Relaxed structures: PtPd2

In PtPd2, every Pt atom was replaced by Cu or Au. Each began in the structure of PtPd2, and the atoms and the lattice relaxed within its symmetry.

PtPd2 (I4/mmm), relaxed in r2SCAN (VASP):
{"group": "I4/mmm", "cell": {"a": 2.77, "c": 11.777}, "sites": [["Pd", "4e", 0, 0, 0.333], ["Pt", "2a", 0, 0, 0]]}

PtPd2 (I4/mmm), relaxed in PBEsol (VASP):
{"group": "I4/mmm", "cell": {"a": 2.748, "c": 11.655}, "sites": [["Pd", "4e", 0, 0, 0.333], ["Pt", "2a", 0, 0, 0]]}

PtPd2 (I4/mmm), relaxed in BEEF-vdW (VASP):
{"group": "I4/mmm", "cell": {"a": 2.81, "c": 11.981}, "sites": [["Pd", "4e", 0, 0, 0.3333], ["Pt", "2a", 0, 0, 0]]}

PtPd2 (I4/mmm), relaxed in LDA (GPAW):
{"group": "I4/mmm", "cell": {"a": 2.727, "c": 11.568}, "sites": [["Pd", "4e", 0, 0, 0.3329], ["Pt", "2a", 0, 0, 0]]}

CuPd2 (I4/mmm), relaxed in BEEF-vdW (VASP):
{"group": "I4/mmm", "cell": {"a": 2.788, "c": 11.324}, "sites": [["Cu", "2a", 0, 0, 0], ["Pd", "4e", 0, 0, 0.3406]]}

CuPd2 (I4/mmm), relaxed in LDA (GPAW):
{"group": "I4/mmm", "cell": {"a": 2.697, "c": 10.837}, "sites": [["Cu", "2a", 0, 0, 0], ["Pd", "4e", 0, 0, 0.3403]]}

AuPd2 (I4/mmm), relaxed in BEEF-vdW (VASP):
{"group": "I4/mmm", "cell": {"a": 2.858, "c": 12.256}, "sites": [["Au", "2a", 0, 0, 0], ["Pd", "4e", 0, 0, 0.3302]]}

AuPd2 (I4/mmm), relaxed in LDA (GPAW):
{"group": "I4/mmm", "cell": {"a": 2.782, "c": 11.677}, "sites": [["Au", "2a", 0, 0, 0], ["Pd", "4e", 0, 0, 0.3293]]}

CuPd2 (I4/mmm), held on the lattice of PtPd2, relaxed in r2SCAN (VASP):
{"group": "I4/mmm", "cell": {"a": 2.771, "c": 11.777}, "sites": [["Cu", "2a", 0, 0, 0], ["Pd", "4e", 0, 0, 0.3407]]}

CuPd2 (I4/mmm), held on the lattice of PtPd2, relaxed in PBEsol (VASP):
{"group": "I4/mmm", "cell": {"a": 2.748, "c": 11.655}, "sites": [["Cu", "2a", 0, 0, 0], ["Pd", "4e", 0, 0, 0.3394]]}

CuPd2 (I4/mmm), held on the lattice of PtPd2, relaxed in BEEF-vdW (VASP):
{"group": "I4/mmm", "cell": {"a": 2.81, "c": 11.981}, "sites": [["Cu", "2a", 0, 0, 0], ["Pd", "4e", 0, 0, 0.34]]}

CuPd2 (I4/mmm), held on the lattice of PtPd2, relaxed in LDA (GPAW):
{"group": "I4/mmm", "cell": {"a": 2.727, "c": 11.568}, "sites": [["Cu", "2a", 0, 0, 0], ["Pd", "4e", 0, 0, 0.3394]]}
